Relaxed structures: Ca2Pb

Films of Ca2Pb with (100) faces were cut to different thicknesses. Each has the bulk's composition, and bare surfaces. The in-plane lattice was held at the bulk's, and all atoms relaxed.

The (100) surface of Ca2Pb (Pnma), 7.4 Å film, relaxed in PBEsol:
12
Lattice="5.2605 0 0 0 9.529 0 0 0 20.1325" pbc="T T F"
Ca 1.315 6.692 6.744
Ca 1.315 0.863 7.277
Pb 3.945 8.488 7.892
Pb 1.315 3.807 8.117
Ca 3.945 5.355 8.849
Ca 3.945 1.809 9.772
Ca 1.315 7.72 10.361
Ca 1.315 4.174 11.283
Pb 3.945 5.722 12.015
Pb 1.315 1.041 12.24
Ca 3.945 8.666 12.855
Ca 3.945 2.837 13.389

The (100) surface of Ca2Pb (Pnma), 11.0 Å film, relaxed in PBEsol:
18
Lattice="5.2605 0 0 0 9.529 0 0 0 23.8129" pbc="T T F"
Ca 1.315 6.734 6.698
Ca 1.315 0.859 7.738
Pb 3.945 8.484 8.006
Pb 1.315 3.933 8.258
Ca 3.945 5.407 8.91
Ca 3.945 1.976 9.803
Ca 1.315 7.553 10.171
Ca 1.315 4.041 11.456
Pb 1.315 0.908 11.627
Pb 3.945 5.673 12.186
Ca 3.945 8.806 12.357
Ca 3.945 2.789 13.642
Ca 1.315 6.741 14.01
Ca 1.315 0.643 14.903
Pb 3.945 8.698 15.555
Pb 1.315 3.719 15.807
Ca 3.945 5.624 16.075
Ca 3.945 1.97 17.115

The (100) surface of Ca2Pb (Pnma), 14.7 Å film, relaxed in PBEsol:
24
Lattice="5.2605 0 0 0 9.529 0 0 0 27.4932" pbc="T T F"
Ca 1.315 6.566 6.678
Ca 1.315 0.743 7.528
Pb 3.945 8.357 7.895
Pb 1.315 3.769 8.304
Ca 3.945 5.288 8.921
Ca 3.945 1.808 9.761
Ca 1.315 7.526 10.15
Ca 1.315 3.994 11.53
Pb 1.315 0.826 11.737
Pb 3.945 5.709 12.13
Ca 3.945 8.791 12.463
Ca 3.945 2.757 13.611
Ca 1.315 6.772 13.882
Ca 1.315 0.738 15.03
Pb 1.315 3.82 15.363
Pb 3.945 8.703 15.756
Ca 3.945 5.536 15.963
Ca 3.945 2.003 17.343
Ca 1.315 7.721 17.732
Ca 1.315 4.241 18.572
Pb 3.945 5.761 19.19
Pb 1.315 1.172 19.598
Ca 3.945 8.786 19.965
Ca 3.945 2.963 20.815

The (100) surface of Ca2Pb (Pnma), 18.4 Å film, relaxed in PBEsol:
30
Lattice="5.2605 0 0 0 9.529 0 0 0 31.1735" pbc="T T F"
Ca 1.315 6.644 6.672
Ca 1.315 0.836 7.466
Pb 3.945 8.442 7.884
Pb 1.315 3.84 8.277
Ca 3.945 5.359 8.905
Ca 3.945 1.863 9.774
Ca 1.315 7.634 10.147
Ca 1.315 4.062 11.493
Pb 1.315 0.903 11.839
Pb 3.945 5.76 12.113
Ca 3.945 8.846 12.5
Ca 3.945 2.8 13.601
Ca 1.315 6.829 13.862
Ca 1.315 0.771 15.218
Pb 1.315 3.895 15.422
Pb 3.945 8.66 15.752
Ca 3.945 5.536 15.955
Ca 3.945 2.064 17.312
Ca 1.315 7.565 17.573
Ca 1.315 4.081 18.673
Pb 1.315 0.995 19.06
Pb 3.945 5.668 19.335
Ca 3.945 8.827 19.681
Ca 3.945 2.869 21.027
Ca 1.315 6.627 21.399
Ca 1.315 0.595 22.269
Pb 3.945 8.604 22.897
Pb 1.315 3.677 23.29
Ca 3.945 5.6 23.708
Ca 3.945 1.88 24.501
